Crystal record: LiPGeO4 (I-4)

This crystal was modelled from LiBGeO4 (I-4) by replacing B by P.

Structure relaxed by PBEsol in the program VASP. Also run on that structure: the hybrid HSE06@PBE (GPAW) and r2SCAN (VASP). Relaxed separately: the machine-learned potential PET-MAD-S 1.6.

Computing times, on virtual CPUs of a shared Intel Xeon server
Method | k-points | One run
PBEsol (VASP) | 8×8×8 | not given
r2SCAN (VASP) | 8×8×8 | not given
HSE06@PBE (GPAW) | 5×5×5 | 4.9 min on 4 CPUs
PET-MAD-S 1.6 | n/a | under 1 s on 1 CPU
One run is the wall time to compute the 7-atom cell from scratch, at fixed geometry with those k-points, plus any analysis of its bands, orbitals and charges, which differs between methods.

A machine-learned potential finds that this structure, once disturbed, distorts and gains at least 76 meV per atom. The formation energy's elemental references include orthorhombic P.

Tetragonal, I-4 (No. 82), with a = 5.080 Å, c = 7.310 Å
Li 2b (0, 0, 1/2)
P 2d (1/2, 0, 1/4)
O 8g (0.343, 0.199, 0.131)
Ge 2a (0, 0, 0)

Li has 4 O at 1.97 Å; Ge has 4 O at 2.23 Å; P has 4 O at 1.56 Å.

At 0 K, PBEsol finds it unstable, with imaginary vibration at the zone centre (down to 64i cm⁻¹).

Property | Method and value
Band gap (eV) | PBEsol gives 2.99, HSE06@PBE gives 4.15, r2SCAN gives 3.29
Formation energy (eV/atom) | PBEsol gives −1.958
Volume per atom (Å³) | PBEsol gives 13.48, PET-MAD-S 1.6 gives 13.54
Harmonic-mean electron mass (m_e) | PBEsol gives 3.928
Mean electronic permittivity | PBEsol gives 3.49
Highest TO phonon at Γ (cm⁻¹) | PBEsol gives 959, PET-MAD-S 1.6 gives 965

In PBEsol the gap is nearly direct; the valence edge is mainly O p and Ge s; the conduction edge is mainly Ge p.